Relaxed structures: YC3O6H3

One point defect at a time was put into YC3O6H3: H vacancy; C vacancy. The perfect cell has 26 atoms. Its lattice was held, and the atoms relaxed.

YC3O6H3 (R3m), relaxed in HSE06:
{"group": "R3m", "cell": {"a": 10.384, "c": 3.965}, "sites": [["C", "9b", 0.1796, 0.3591, 0.2089], ["H", "9b", 0.0109, 0.5055, 0.1386], ["O", "9b", 0.0701, 0.5351, 0.6488], ["O", "9b", 0.169, 0.0845, 0.4923], ["Y", "3a", 0, 0, 0.9989]]}

YC3O6H3 (R3m), relaxed in r2SCAN+D3(BJ):
{"group": "R3m", "cell": {"a": 10.347, "c": 3.95}, "sites": [["C", "9b", 0.1795, 0.3591, 0.2098], ["H", "9b", 0.011, 0.5055, 0.1408], ["O", "9b", 0.0705, 0.5353, 0.6467], ["O", "9b", 0.1681, 0.0841, 0.4917], ["Y", "3a", 0, 0, 0.9975]]}

A neutral H vacancy in YC3O6H3 (R3m), 26-atom cell, spin-polarized, relaxed in HSE06:
25
Lattice="0 -5.995 -2.6433 5.1918 2.9975 -2.6433 5.1918 -2.9975 2.6433" pbc="T T T"
C 2.814 -4.381 -3.475
C 5.201 -0.247 -3.475
C 7.592 -4.383 -3.433
O 6.525 -3.767 -3.306
O 3.888 -3.75 -3.274
O 5.191 -1.492 -3.274
O 2.056 -4.795 -2.577
O 8.368 -4.831 -2.596
O 5.18 0.617 -2.577
C 5.167 -6.223 -2.148
C 2.39 -1.38 -2.136
C 7.973 -1.363 -2.148
O 5.208 -5.352 -1.257
Y 5.155 -2.976 -1.287
O 7.239 -1.834 -1.257
O 3.126 -1.805 -1.23
H 2.472 -4.472 -0.548
H 7.875 -4.547 -0.533
H 5.108 0.095 -0.548
Y 0.044 -0.025 -0.017
O 3.876 -3.769 0.697
O 6.5 -3.753 0.691
O 5.202 -1.472 0.697
H 5.226 -5.912 0.769
H 7.733 -1.569 0.769

A neutral H vacancy in YC3O6H3 (R3m), 26-atom cell, spin-polarized, relaxed in PBEsol:
25
Lattice="0 -5.9681 -2.6188 5.1685 2.9841 -2.6188 5.1685 -2.9841 2.6188" pbc="T T T"
C 2.8 -4.365 -3.447
C 7.555 -4.362 -3.404
C 5.18 -0.242 -3.447
O 6.481 -3.742 -3.262
O 3.881 -3.726 -3.241
O 5.168 -1.498 -3.241
O 8.337 -4.813 -2.56
O 2.042 -4.78 -2.536
O 5.16 0.622 -2.536
C 5.141 -6.195 -2.129
C 2.384 -1.376 -2.119
C 7.935 -1.355 -2.129
Y 5.133 -2.964 -1.27
O 5.181 -5.319 -1.228
O 3.119 -1.801 -1.198
O 7.197 -1.827 -1.228
H 2.458 -4.451 -0.571
H 7.85 -4.532 -0.556
H 5.084 0.097 -0.571
Y 0.042 -0.024 -0.007
H 5.207 -5.877 0.732
O 3.871 -3.746 0.702
O 6.462 -3.731 0.686
H 7.693 -1.571 0.732
O 5.179 -1.479 0.702

A neutral H vacancy in YC3O6H3 (R3m), 26-atom cell, spin-polarized, relaxed in r2SCAN:
25
Lattice="0 -5.9848 -2.6414 5.183 2.9924 -2.6414 5.183 -2.9924 2.6414" pbc="T T T"
C 2.809 -4.373 -3.476
C 5.191 -0.246 -3.476
C 7.579 -4.376 -3.435
O 6.507 -3.757 -3.303
O 3.887 -3.739 -3.272
O 5.182 -1.497 -3.272
O 2.049 -4.785 -2.571
O 8.354 -4.823 -2.589
O 5.168 0.618 -2.571
C 5.158 -6.213 -2.15
C 7.96 -1.361 -2.15
C 2.387 -1.378 -2.133
O 5.201 -5.339 -1.253
Y 5.149 -2.973 -1.286
O 7.225 -1.834 -1.253
O 3.12 -1.801 -1.215
H 2.47 -4.463 -0.554
H 5.1 0.092 -0.554
H 7.866 -4.542 -0.533
Y 0.04 -0.023 -0.012
O 3.876 -3.76 0.7
O 6.484 -3.743 0.69
O 5.194 -1.477 0.7
H 5.219 -5.903 0.762
H 7.721 -1.568 0.762

A neutral H vacancy in YC3O6H3 (R3m), 26-atom cell, spin-polarized, relaxed in r2SCAN+D3(BJ):
25
Lattice="0 -5.9737 -2.6333 5.1734 2.9868 -2.6333 5.1734 -2.9868 2.6333" pbc="T T T"
C 2.802 -4.365 -3.467
C 5.181 -0.245 -3.467
C 7.566 -4.368 -3.426
O 3.881 -3.732 -3.262
O 6.494 -3.75 -3.294
O 5.172 -1.495 -3.262
O 2.045 -4.776 -2.56
O 8.339 -4.815 -2.577
O 5.158 0.617 -2.56
C 5.149 -6.2 -2.144
C 2.385 -1.377 -2.126
C 7.944 -1.359 -2.144
Y 5.141 -2.968 -1.282
O 5.191 -5.328 -1.246
O 3.115 -1.799 -1.207
O 7.21 -1.832 -1.246
H 2.464 -4.455 -0.555
H 5.09 0.094 -0.555
H 7.855 -4.535 -0.533
Y 0.039 -0.023 -0.01
O 3.869 -3.752 0.698
O 6.471 -3.736 0.687
O 5.184 -1.474 0.698
H 5.208 -5.889 0.756
H 7.705 -1.566 0.756

A neutral C vacancy in YC3O6H3 (R3m), 26-atom cell, spin-polarized, relaxed in HSE06:
25
Lattice="0 -5.995 -2.6433 5.1918 2.9975 -2.6433 5.1918 -2.9975 2.6433" pbc="T T T"
C 2.788 -4.407 -3.504
C 7.564 -4.367 -3.456
C 5.211 -0.211 -3.504
O 3.863 -3.772 -3.306
O 6.482 -3.742 -3.284
O 5.198 -1.459 -3.306
Y 10.355 -5.978 -2.623
O 2.041 -4.835 -2.606
O 5.207 0.65 -2.606
O 8.295 -4.789 -2.542
H 2.988 -1.725 -2.529
C 5.181 -6.213 -2.173
C 7.971 -1.381 -2.173
O 3.088 -1.783 -1.574
Y 5.162 -2.98 -1.353
O 5.179 -5.353 -1.271
O 7.225 -1.808 -1.271
H 2.498 -4.553 -0.572
H 5.192 0.113 -0.572
H 5.227 -5.882 0.738
O 3.852 -3.736 0.663
H 7.707 -1.586 0.738
O 5.162 -1.468 0.663
O 6.486 -3.745 0.772
H 2.672 -1.543 0.79

A neutral C vacancy in YC3O6H3 (R3m), 26-atom cell, spin-polarized, relaxed in PBEsol:
25
Lattice="0 -5.9681 -2.6188 5.1685 2.9841 -2.6188 5.1685 -2.9841 2.6188" pbc="T T T"
C 2.781 -4.383 -3.463
C 5.186 -0.217 -3.463
C 7.543 -4.355 -3.422
O 3.857 -3.74 -3.244
O 6.452 -3.725 -3.246
O 5.167 -1.471 -3.244
Y 10.327 -5.962 -2.615
O 2.013 -4.797 -2.559
O 5.161 0.655 -2.559
O 8.275 -4.778 -2.496
H 2.936 -1.695 -2.536
C 5.16 -6.185 -2.165
C 7.936 -1.376 -2.165
O 3.024 -1.746 -1.561
Y 5.168 -2.983 -1.308
O 5.159 -5.333 -1.242
O 7.198 -1.801 -1.242
H 2.478 -4.546 -0.602
H 5.176 0.127 -0.602
O 3.844 -3.702 0.643
O 5.128 -1.478 0.643
H 5.229 -5.864 0.714
H 7.693 -1.596 0.714
O 6.427 -3.711 0.768
H 2.676 -1.545 0.761

A neutral C vacancy in YC3O6H3 (R3m), 26-atom cell, spin-polarized, relaxed in r2SCAN:
25
Lattice="0 -5.9848 -2.6414 5.183 2.9924 -2.6414 5.183 -2.9924 2.6414" pbc="T T T"
C 2.786 -4.407 -3.505
C 7.55 -4.359 -3.452
C 5.209 -0.209 -3.505
O 3.86 -3.763 -3.3
O 6.463 -3.732 -3.281
O 5.189 -1.461 -3.3
Y 10.337 -5.968 -2.623
O 2.034 -4.83 -2.6
O 5.2 0.654 -2.6
O 8.279 -4.78 -2.527
H 2.972 -1.716 -2.527
C 5.173 -6.202 -2.176
C 7.957 -1.379 -2.176
O 3.079 -1.778 -1.569
O 5.161 -5.341 -1.267
Y 5.154 -2.975 -1.343
O 7.206 -1.799 -1.267
H 2.5 -4.555 -0.579
H 5.195 0.113 -0.579
H 5.237 -5.871 0.733
O 3.849 -3.723 0.663
H 7.703 -1.6 0.733
O 5.149 -1.472 0.663
O 6.455 -3.727 0.762
H 2.669 -1.541 0.79

A neutral C vacancy in YC3O6H3 (R3m), 26-atom cell, spin-polarized, relaxed in r2SCAN+D3(BJ):
25
Lattice="0 -5.9737 -2.6333 5.1734 2.9868 -2.6333 5.1734 -2.9868 2.6333" pbc="T T T"
C 2.78 -4.398 -3.494
C 5.198 -0.209 -3.494
C 7.538 -4.352 -3.441
O 3.854 -3.756 -3.289
O 6.452 -3.725 -3.27
O 5.18 -1.46 -3.289
Y 10.319 -5.958 -2.616
O 2.03 -4.823 -2.589
O 5.192 0.654 -2.589
O 8.265 -4.772 -2.514
H 2.968 -1.713 -2.522
C 5.163 -6.19 -2.17
C 7.942 -1.376 -2.17
O 3.07 -1.773 -1.564
O 5.151 -5.331 -1.26
Y 5.144 -2.97 -1.338
O 7.193 -1.795 -1.26
H 2.493 -4.546 -0.58
H 5.184 0.114 -0.58
H 5.222 -5.86 0.727
O 3.844 -3.715 0.661
H 7.686 -1.593 0.727
O 5.139 -1.471 0.661
O 6.447 -3.722 0.759
H 2.667 -1.54 0.785
